Relaxed structures: Co2GeSi

Films of Co2GeSi were cut with (001) or (100) faces. Each has the bulk's composition, and bare surfaces. The in-plane lattice was held at the bulk's, and all atoms relaxed.

The (100) surface of Co2GeSi (P21), 8.9 Å film, relaxed in PBEsol (GPAW):
16
Lattice="4.4862 0 0 0 4.496 0 0 0 20.6395" pbc="T T F"
Ge 1.492 4 6.48
Co 0.661 1.751 6.719
Si 2.94 1.832 7.286
Co 3.804 3.999 7.459
Co 1.615 0.48 8.718
Si 0.745 2.69 8.78
Ge 3.8 0.483 9.579
Co 2.887 2.762 9.658
Co 0.644 1.859 10.981
Ge 1.557 4.138 11.06
Si 2.988 1.931 11.859
Co 3.858 4.141 11.922
Co 1.561 0.622 13.18
Si 0.697 2.789 13.354
Co 2.904 2.87 13.92
Ge 3.735 0.621 14.16
